Relaxed structures: KNbO3

In KNbO3, every Nb atom was replaced by Ta or Bi. Each began in the structure of KNbO3, and the atoms and the lattice relaxed within its symmetry.

KBiO3 (Pm-3m), unstable to distortion according to a learned potential, relaxed in PBE (VASP):
{"group": "Pm-3m", "cell": {"a": 4.279}, "sites": [["Bi", "1a", 0, 0, 0], ["K", "1b", 0.5, 0.5, 0.5], ["O", "3d", 0, 0, 0.5]]}

KBiO3 (Pm-3m), unstable to distortion according to a learned potential, relaxed in LAK (VASP):
{"group": "Pm-3m", "cell": {"a": 4.235}, "sites": [["Bi", "1a", 0, 0, 0], ["K", "1b", 0.5, 0.5, 0.5], ["O", "3d", 0, 0, 0.5]]}

KBiO3 (Pm-3m), held on the lattice of KNbO3, relaxed in PBE (VASP):
{"group": "Pm-3m", "cell": {"a": 4.026}, "sites": [["Bi", "1a", 0, 0, 0], ["K", "1b", 0.5, 0.5, 0.5], ["O", "3d", 0, 0, 0.5]]}
